Relaxed structures: Rb2PtC2

Biaxial strain was applied to Rb2PtC2 in the (0001) plane. Positive strain is tensile. The atoms and the rest of the lattice relaxed, so that the only stress is the imposed one.

Rb2PtC2 (P-3m1), -1.5% biaxial strain in the (0001) plane, relaxed in PBEsol (VASP):
{"group": "P-3m1", "cell": {"a": 5.27, "c": 5.194}, "sites": [["C", "2c", 0, 0, 0.3772], ["Pt", "1a", 0, 0, 0], ["Rb", "2d", "1/3", "2/3", 0.2772]]}

Rb2PtC2 (P-3m1), +1.5% biaxial strain in the (0001) plane, relaxed in PBEsol (VASP):
{"group": "P-3m1", "cell": {"a": 5.431, "c": 5.185}, "sites": [["C", "2c", 0, 0, 0.3767], ["Pt", "1a", 0, 0, 0], ["Rb", "2d", "1/3", "2/3", 0.2733]]}

Rb2PtC2 (P-3m1), +3% biaxial strain in the (0001) plane, relaxed in PBEsol (VASP):
{"group": "P-3m1", "cell": {"a": 5.511, "c": 5.181}, "sites": [["C", "2c", 0, 0, 0.3766], ["Pt", "1a", 0, 0, 0], ["Rb", "2d", "1/3", "2/3", 0.2713]]}

Rb2PtC2 (P-3m1), +3% biaxial strain in the (0001) plane, other dimensions held, relaxed in PBEsol (VASP):
{"group": "P-3m1", "cell": {"a": 5.511, "c": 5.189}, "sites": [["C", "2c", 0, 0, 0.3767], ["Pt", "1a", 0, 0, 0], ["Rb", "2d", "1/3", "2/3", 0.271]]}
